Relaxed structures: HfGeSi4N8

A uniaxial stress strained HfGeSi4N8 along [010]. Positive strain is tensile. Indices refer to the conventional cell of the ordered crystal (Pm). The atoms and the rest of the lattice relaxed, so that the only stress is the imposed one.

HfGeSi4N8 (Pm), +0.75% uniaxial strain along [010], relaxed in PBEsol (Quantum ESPRESSO):
{"group": "Pm", "cell": {"a": 7.842, "b": 3.034, "c": 7.865, "beta": 117.98}, "sites": [["Ge", "1b", 0.5885, 0.5, 0.8284], ["Hf", "1a", 0.4128, 0, 0.1689], ["N", "1a", 0.0296, 0, 0.6949], ["N", "1a", 0.2898, 0, 0.3463], ["N", "1a", 0.6626, 0, 0.9874], ["N", "1a", 0.6997, 0, 0.3554], ["N", "1b", 0.3078, 0.5, 0.9938], ["N", "1b", 0.3243, 0.5, 0.6608], ["N", "1b", 0.7104, 0.5, 0.6718], ["N", "1b", 0.9707, 0.5, 0.2913], ["Si", "1a", 0.7797, 0, 0.6004], ["Si", "1a", 0.8374, 0, 0.2379], ["Si", "1b", 0.1618, 0.5, 0.7519], ["Si", "1b", 0.225, 0.5, 0.4107]]}

HfGeSi4N8 (Pm), +1.5% uniaxial strain along [010], relaxed in PBEsol (Quantum ESPRESSO):
{"group": "Pm", "cell": {"a": 7.828, "b": 3.057, "c": 7.855, "beta": 117.97}, "sites": [["Ge", "1b", 0.5889, 0.5, 0.8285], ["Hf", "1a", 0.4121, 0, 0.1685], ["N", "1a", 0.0304, 0, 0.6959], ["N", "1a", 0.2888, 0, 0.3462], ["N", "1a", 0.6629, 0, 0.9867], ["N", "1a", 0.6995, 0, 0.3553], ["N", "1b", 0.3084, 0.5, 0.9946], ["N", "1b", 0.3243, 0.5, 0.6608], ["N", "1b", 0.7109, 0.5, 0.6717], ["N", "1b", 0.9699, 0.5, 0.2908], ["Si", "1a", 0.7799, 0, 0.6006], ["Si", "1a", 0.8374, 0, 0.2376], ["Si", "1b", 0.1618, 0.5, 0.7524], ["Si", "1b", 0.2247, 0.5, 0.4103]]}

HfGeSi4N8 (Pm), +2.25% uniaxial strain along [010], relaxed in PBEsol (Quantum ESPRESSO):
{"group": "Pm", "cell": {"a": 7.813, "b": 3.08, "c": 7.845, "beta": 117.98}, "sites": [["Ge", "1b", 0.5895, 0.5, 0.8286], ["Hf", "1a", 0.4113, 0, 0.1681], ["N", "1a", 0.0312, 0, 0.6968], ["N", "1a", 0.2878, 0, 0.3461], ["N", "1a", 0.6632, 0, 0.9861], ["N", "1a", 0.6992, 0, 0.3553], ["N", "1b", 0.3088, 0.5, 0.9953], ["N", "1b", 0.3244, 0.5, 0.6608], ["N", "1b", 0.7116, 0.5, 0.6715], ["N", "1b", 0.9692, 0.5, 0.2904], ["Si", "1a", 0.7802, 0, 0.6009], ["Si", "1a", 0.8373, 0, 0.2372], ["Si", "1b", 0.1619, 0.5, 0.7528], ["Si", "1b", 0.2243, 0.5, 0.41]]}

HfGeSi4N8 (Pm), +2.25% uniaxial strain along [010], other dimensions held, relaxed in PBEsol (Quantum ESPRESSO):
{"group": "Pm", "cell": {"a": 7.856, "b": 3.08, "c": 7.873, "beta": 117.96}, "sites": [["Ge", "1b", 0.5895, 0.5, 0.8278], ["Hf", "1a", 0.4114, 0, 0.1692], ["N", "1a", 0.0315, 0, 0.697], ["N", "1a", 0.2868, 0, 0.3458], ["N", "1a", 0.6636, 0, 0.9856], ["N", "1a", 0.699, 0, 0.3549], ["N", "1b", 0.3094, 0.5, 0.9959], ["N", "1b", 0.3244, 0.5, 0.6609], ["N", "1b", 0.7118, 0.5, 0.671], ["N", "1b", 0.9688, 0.5, 0.2908], ["Si", "1a", 0.7811, 0, 0.6006], ["Si", "1a", 0.8366, 0, 0.2368], ["Si", "1b", 0.1629, 0.5, 0.7536], ["Si", "1b", 0.2233, 0.5, 0.4101]]}
